Crystal record: Au6Pd2Sn3Sb (Pmm2)

Au6Pd2Sn3Sb was derived from Ni6In2Sn3Sb (Pmm2; itself made from Ni2InSn by substitution) by replacing In by Pd, then replacing Ni by Au.

The geometry is from PBEsol (our DFT code, 420 eV cutoff) under symmetry constraints. Values from the machine-learned potential MACE-MPA-0 follow a separate relaxation.

Computing times, on virtual CPUs of a shared AMD EPYC server
Method | k-points | One run
PBEsol (our DFT code) | 7×6×4 | 2.1 min on 1 CPU
r2SCAN (GPAW) | 7×6×4 | not given
MACE-MPA-0 | n/a | under 1 s on 1 CPU
PBEsol+DMFT (w2dynamics) | 8×6×4 | not given
One run is the wall time to compute the 12-atom cell from scratch, at fixed geometry with those k-points, plus any analysis of its bands, orbitals and charges, which differs between methods. DMFT's k-points and times are for primitive cells, which can have fewer atoms, and one run covers its bands and all the iterations of its loop.

A machine-learned potential finds that this structure, once disturbed, distorts and gains at least 155 meV per atom. The density of states is a broadened average over interpolated bands, and can be 20% or more from the value at the Fermi level itself.

{"space_group": "Pmm2 (No. 25)", "abc_angstrom": [4.516, 5.826, 9.874], "angles": [90, 90, 90], "sites": [["Au", "1b", 0, 0.5, 0.498], ["Au", "1a", 0, 0, 0.9956], ["Au", "2g", 0, 0.2576, 0.2523], ["Au", "2g", 0, 0.2444, 0.751], ["Pd", "1d", 0.5, 0.5, 0.3321], ["Pd", "1c", 0.5, 0, 0.8296], ["Sn", "1d", 0.5, 0.5, 0.6681], ["Sn", "1b", 0, 0.5, 0.9997], ["Sn", "1a", 0, 0, 0.5], ["Sb", "1c", 0.5, 0, 0.1703]]}

Property | Method and value
Formation energy (eV/atom) | PBEsol gives 0.046, MACE-MPA-0 gives 0.022
Volume per atom (Å³) | PBEsol gives 21.65, MACE-MPA-0 gives 22.97
Density of states within 0.4 eV of E_F (states/eV per atom) | PBEsol gives 0.45

It has no band gap in PBEsol. The hybrid HSE06 in our DFT code has no result, as its relaxation didn't settle in 14 steps. Dynamical mean-field theory (PBEsol+DMFT in w2dynamics; U = 5.1 eV and J = 0.7 eV on Pd d; a static U of 2 eV on Sb p) describes the paramagnet at 600 K. Such results depend on U and J, and some true Mott insulators stay metals. The paramagnet is a Fermi liquid. It has a mass enhancement of 1.0 and no large unscreened d moment.

At 0 K, MACE-MPA-0 finds it unstable, with imaginary vibration at the zone centre (down to 37i cm⁻¹). In PBEsol it is unstable against its elements.